Relaxed structures: Ba2PCl

A uniaxial stress strained Ba2PCl along [1-100]. Positive strain is tensile. The atoms and the rest of the lattice relaxed, so that the only stress is the imposed one.

Ba2PCl (R-3m), relaxed in LDA (VASP):
{"group": "R-3m", "cell": {"a": 4.55, "c": 21.814}, "sites": [["Ba", "6c", 0, 0, 0.2433], ["Cl", "3a", 0, 0, 0], ["P", "3b", 0, 0, 0.5]]}

Ba2PCl (R-3m), relaxed in PBE (CP2K):
{"group": "R-3m", "cell": {"a": 4.68, "c": 23.282}, "sites": [["Ba", "6c", 0, 0, 0.2401], ["Cl", "3a", 0, 0, 0], ["P", "3b", 0, 0, 0.5]]}

Ba2PCl (R-3m), +1.5% uniaxial strain along [1-100], relaxed in LDA (VASP):
{"group": "C2/m", "cell": {"a": 7.999, "b": 4.539, "c": 7.677, "beta": 110.01}, "sites": [["Ba", "4i", 0.2438, 0, 0.7304], ["Cl", "2a", 0, 0, 0], ["P", "2d", 0, 0.5, 0.5]]}

Ba2PCl (R-3m), +1.5% uniaxial strain along [1-100], relaxed in PBE (CP2K):
{"group": "C2/m", "cell": {"a": 8.228, "b": 4.666, "c": 8.19, "beta": 109.43}, "sites": [["Ba", "4i", 0.2406, 0, 0.7203], ["Cl", "2a", 0, 0, 0], ["P", "2d", 0, 0.5, 0.5]]}

Ba2PCl (R-3m), +3% uniaxial strain along [1-100], relaxed in LDA (VASP):
{"group": "C2/m", "cell": {"a": 8.118, "b": 4.53, "c": 7.624, "beta": 110.23}, "sites": [["Ba", "4i", 0.2442, 0, 0.7307], ["Cl", "2a", 0, 0, 0], ["P", "2d", 0, 0.5, 0.5]]}

Ba2PCl (R-3m), +3% uniaxial strain along [1-100], relaxed in PBE (CP2K):
{"group": "C2/m", "cell": {"a": 8.349, "b": 4.655, "c": 8.167, "beta": 109.77}, "sites": [["Ba", "4i", 0.2411, 0, 0.7202], ["Cl", "2a", 0, 0, 0], ["P", "2d", 0, 0.5, 0.5]]}

Ba2PCl (R-3m), +4.5% uniaxial strain along [1-100], relaxed in LDA (VASP):
{"group": "C2/m", "cell": {"a": 8.236, "b": 4.524, "c": 7.573, "beta": 110.55}, "sites": [["Ba", "4i", 0.2447, 0, 0.7311], ["Cl", "2a", 0, 0, 0], ["P", "2d", 0, 0.5, 0.5]]}

Ba2PCl (R-3m), +4.5% uniaxial strain along [1-100], relaxed in PBE (CP2K):
{"group": "C2/m", "cell": {"a": 8.47, "b": 4.645, "c": 8.153, "beta": 110.18}, "sites": [["Ba", "4i", 0.2417, 0, 0.7201], ["Cl", "2a", 0, 0, 0], ["P", "2d", 0, 0.5, 0.5]]}

Ba2PCl (R-3m), +4.5% uniaxial strain along [1-100], other dimensions held, relaxed in LDA (VASP):
{"group": "C2/m", "cell": {"a": 8.236, "b": 4.55, "c": 7.773, "beta": 110.68}, "sites": [["Ba", "4i", 0.2451, 0, 0.7276], ["Cl", "2a", 0, 0, 0], ["P", "2d", 0, 0.5, 0.5]]}

Ba2PCl (R-3m), +4.5% uniaxial strain along [1-100], other dimensions held, relaxed in PBE (CP2K):
{"group": "C2/m", "cell": {"a": 8.471, "b": 4.68, "c": 8.259, "beta": 109.99}, "sites": [["Ba", "4i", 0.241, 0, 0.7181], ["Cl", "2a", 0, 0, 0], ["P", "2d", 0, 0.5, 0.5]]}
